Computed properties of Cd4Ni2Se3Te3 (Pm)

Cd4Ni2Se3Te3 was derived from Cd4Mn2Se3Te3 (Pm; itself made from Cd2MnTe3 by substitution) by replacing Mn by Ni.

Method
VASP relaxed the cell in PBE, with PBE PAW potentials (Ni, Se, Cd, Te), a 500 eV cutoff, Gaussian smearing of 0.1 eV. A copy was also relaxed with the machine-learned potential SevenNet-l3i5.

Computing times, on virtual CPUs of a shared server
Method | k-points | One run
PBE (VASP) | 4×7×3 | 3.3 min on 16 CPUs
SevenNet-l3i5 | n/a | under 1 s on 1 CPU
One run is the wall time to compute the 12-atom cell from scratch, at fixed geometry with those k-points, plus any analysis of its bands, orbitals and charges, which differs between methods.

The density of states is a broadened average over interpolated bands, and can be 20% or more from the value at the Fermi level itself. The spins were started parallel, and another order may lie lower.

Structure
The crystal is monoclinic (Pm). Its primitive cell in fractional coordinates:
a, b, c = 7.509, 4.328, 10.62 Å; α, β, γ = 90°, 89.57°, 90°
Ni 0.3501 0 0.6624
Ni 0.8163 0.5 0.6493
Se 0.9999 0 0.2505
Se 0.3329 0 0.8868
Se 0.6705 0 0.6118
Cd 0.0123 0 0.9988
Cd 0.1543 0.5 0.3486
Cd 0.487 0.5 0.9825
Cd 0.6775 0 0.3596
Te 0.1635 0.5 0.6158
Te 0.5004 0.5 0.2479
Te 0.8351 0.5 0.886

Stability
At 0 K, SevenNet-l3i5 finds almost no stiffness against one strain.

Properties
Formation energy (eV/atom): PBE gives −0.286, SevenNet-l3i5 gives −0.327
Spin moment per atom (μB): PBE gives 0.21
Volume per atom (Å³): PBE gives 28.76, SevenNet-l3i5 gives 28.02
Density of states within 0.4 eV of E_F (states/eV per atom): PBE gives 0.52

It has no band gap in PBE, and the states at the Fermi level are mainly Ni d. Local-orbital PBE in the program CP2K has no result, as it didn't converge within the allowed steps.